Relaxed structures: AuF2

In AuF2, a fraction x of the F atoms was replaced by Cl. Every composition used one cell of 12 atoms with 8 of these sites, and the atoms and the lattice relaxed.

AuF2 (Cmce), relaxed in rVV10 (our DFT code):
{"group": "Cmce", "cell": {"a": 6.008, "b": 6.014, "c": 5.231}, "sites": [["Au", "4a", 0, 0, 0], ["F", "8e", 0.25, 0.1254, 0.25]]}

AuF2 (Cmce), relaxed in BEEF-vdW (VASP) (doubtful: it relaxed to a cell whose proportions differ from the given one's by over 8%):
{"group": "Cmce", "cell": {"a": 6.025, "b": 6.727, "c": 5.364}, "sites": [["Au", "4a", 0, 0, 0], ["F", "8e", 0.25, 0.1034, 0.25]]}

AuF2 (Cmce), relaxed in vdW-DF3-opt2 (Quantum ESPRESSO):
{"group": "Cmce", "cell": {"a": 5.966, "b": 6.041, "c": 5.195}, "sites": [["Au", "4a", 0, 0, 0], ["F", "8e", 0.25, 0.1202, 0.75]]}

AuF2 (Cmce), relaxed in r2SCAN+D3(BJ) (VASP):
{"group": "Cmce", "cell": {"a": 5.96, "b": 5.848, "c": 5.192}, "sites": [["Au", "4a", 0, 0, 0], ["F", "8e", 0.25, 0.1172, 0.25]]}

AuF2 (Cmce), relaxed in HSE06+D3(BJ) (our DFT code):
{"group": "Cmce", "cell": {"a": 5.888, "b": 6.025, "c": 5.463}, "sites": [["Au", "4a", 0, 0, 0], ["F", "8e", 0.25, 0.0839, 0.75]]}

Au2ClF3 (C2), relaxed in rVV10 (our DFT code):
{"group": "C2", "cell": {"a": 6.175, "b": 6.428, "c": 5.42, "beta": 96.3}, "sites": [["Au", "4c", 0.2379, 0.2474, 0.2663], ["Cl", "2a", 0, 0.6385, 0], ["F", "2a", 0, 0.1133, 0], ["F", "2b", 0, 0.3682, 0.5], ["F", "2b", 0, 0.8852, 0.5]]}

Au2ClF3 (C2), relaxed in r2SCAN+D3(BJ) (VASP):
{"group": "C2", "cell": {"a": 6.091, "b": 6.338, "c": 5.352, "beta": 96.57}, "sites": [["Au", "4c", 0.2387, 0.7457, 0.7665], ["Cl", "2b", 0, 0.1466, 0.5], ["F", "2a", 0, 0.3813, 0], ["F", "2a", 0, 0.863, 0], ["F", "2b", 0, 0.6178, 0.5]]}

Au2ClF3 (C2), relaxed in HSE06+D3(BJ) (our DFT code):
{"group": "C2", "cell": {"a": 6.049, "b": 6.506, "c": 5.432, "beta": 97.43}, "sites": [["Au", "4c", 0.2383, 0.745, 0.7653], ["Cl", "2b", 0, 0.1648, 0.5], ["F", "2a", 0, 0.3684, 0], ["F", "2a", 0, 0.8503, 0], ["F", "2b", 0, 0.6265, 0.5]]}

Au2ClF3 (C2), relaxed in optB88-vdW (CP2K):
{"group": "C2", "cell": {"a": 6.168, "b": 6.49, "c": 5.376, "beta": 96.0}, "sites": [["Au", "4c", 0.2379, 0.2485, 0.2661], ["Cl", "2a", 0, 0.6358, 0], ["F", "2a", 0, 0.1162, 0], ["F", "2b", 0, 0.3681, 0.5], ["F", "2b", 0, 0.8829, 0.5]]}

AuClF (C2/c), relaxed in rVV10 (our DFT code):
{"group": "C2/c", "cell": {"a": 6.355, "b": 6.676, "c": 5.818, "beta": 100.3}, "sites": [["Au", "4d", 0.25, 0.25, 0.5], ["Cl", "4e", 0, 0.3583, 0.75], ["F", "4e", 0, 0.1215, 0.25]]}

AuClF (C2/c), relaxed in vdW-DF3-opt2 (Quantum ESPRESSO):
{"group": "C2/c", "cell": {"a": 6.275, "b": 6.713, "c": 5.745, "beta": 98.77}, "sites": [["Au", "4d", 0.25, 0.25, 0.5], ["Cl", "4e", 0, 0.3625, 0.75], ["F", "4e", 0, 0.1293, 0.25]]}

AuClF (C2/c), relaxed in r2SCAN+D3(BJ) (VASP):
{"group": "C2/c", "cell": {"a": 6.269, "b": 6.614, "c": 5.747, "beta": 99.81}, "sites": [["Au", "4d", 0.25, 0.25, 0.5], ["Cl", "4e", 0, 0.1476, 0.75], ["F", "4e", 0, 0.3693, 0.25]]}

AuClF (C2/c), relaxed in HSE06+D3(BJ) (our DFT code):
{"group": "C2/c", "cell": {"a": 6.276, "b": 6.654, "c": 5.792, "beta": 100.68}, "sites": [["Au", "4d", 0.25, 0.25, 0.5], ["Cl", "4e", 0, 0.1609, 0.75], ["F", "4e", 0, 0.3599, 0.25]]}

AuClF (C2/c), relaxed in optB88-vdW (CP2K):
{"group": "C2/c", "cell": {"a": 6.339, "b": 6.725, "c": 5.768, "beta": 100.53}, "sites": [["Au", "4d", 0.25, 0.25, 0.5], ["Cl", "4e", 0, 0.3584, 0.75], ["F", "4e", 0, 0.1206, 0.25]]}

Au2Cl3F (C2), relaxed in rVV10 (our DFT code):
{"group": "C2", "cell": {"a": 6.534, "b": 8.173, "c": 5.311, "beta": 102.45}, "sites": [["Au", "4c", 0.2479, 0.2469, 0.2626], ["Cl", "2a", 0, 0.0759, 0], ["Cl", "2a", 0, 0.6677, 0], ["Cl", "2b", 0, 0.3833, 0.5], ["F", "2b", 0, 0.8793, 0.5]]}

Au2Cl3F (C2), relaxed in r2SCAN+D3(BJ) (VASP):
{"group": "C2", "cell": {"a": 6.419, "b": 8.307, "c": 5.173, "beta": 102.96}, "sites": [["Au", "4c", 0.2475, 0.2466, 0.2613], ["Cl", "2a", 0, 0.0788, 0], ["Cl", "2a", 0, 0.6738, 0], ["Cl", "2b", 0, 0.378, 0.5], ["F", "2b", 0, 0.8763, 0.5]]}

Au2Cl3F (C2), relaxed in HSE06+D3(BJ) (our DFT code):
{"group": "C2", "cell": {"a": 6.386, "b": 8.205, "c": 5.248, "beta": 102.06}, "sites": [["Au", "4c", 0.2478, 0.7466, 0.7608], ["Cl", "2a", 0, 0.8788, 0], ["Cl", "2b", 0, 0.1756, 0.5], ["Cl", "2b", 0, 0.5828, 0.5], ["F", "2a", 0, 0.3696, 0]]}

Au2Cl3F (C2), relaxed in optB88-vdW (CP2K):
{"group": "C2", "cell": {"a": 6.506, "b": 8.387, "c": 5.198, "beta": 102.83}, "sites": [["Au", "4c", 0.247, 0.7471, 0.7633], ["Cl", "2a", 0, 0.8816, 0], ["Cl", "2b", 0, 0.1693, 0.5], ["Cl", "2b", 0, 0.5756, 0.5], ["F", "2a", 0, 0.3794, 0]]}

AuCl2 (Cmce), relaxed in rVV10 (our DFT code):
{"group": "Cmce", "cell": {"a": 6.765, "b": 7.702, "c": 5.884}, "sites": [["Au", "4a", 0, 0, 0], ["Cl", "8e", 0.25, 0.1316, 0.25]]}

AuCl2 (Cmce), relaxed in vdW-DF3-opt2 (Quantum ESPRESSO):
{"group": "Cmce", "cell": {"a": 6.689, "b": 7.731, "c": 5.802}, "sites": [["Au", "4a", 0, 0, 0], ["Cl", "8e", 0.25, 0.129, 0.25]]}

AuCl2 (Cmce), relaxed in r2SCAN+D3(BJ) (VASP):
{"group": "Cmce", "cell": {"a": 6.659, "b": 7.637, "c": 5.834}, "sites": [["Au", "4a", 0, 0, 0], ["Cl", "8e", 0.25, 0.1255, 0.25]]}

AuCl2 (Cmce), relaxed in HSE06+D3(BJ) (our DFT code):
{"group": "Cmce", "cell": {"a": 6.627, "b": 7.65, "c": 5.816}, "sites": [["Au", "4a", 0, 0, 0], ["Cl", "8e", 0.25, 0.1233, 0.25]]}

AuCl2 (Cmce), relaxed in optB88-vdW (CP2K):
{"group": "Cmce", "cell": {"a": 6.752, "b": 7.805, "c": 5.823}, "sites": [["Au", "4a", 0, 0, 0], ["Cl", "8e", 0.25, 0.1306, 0.25]]}
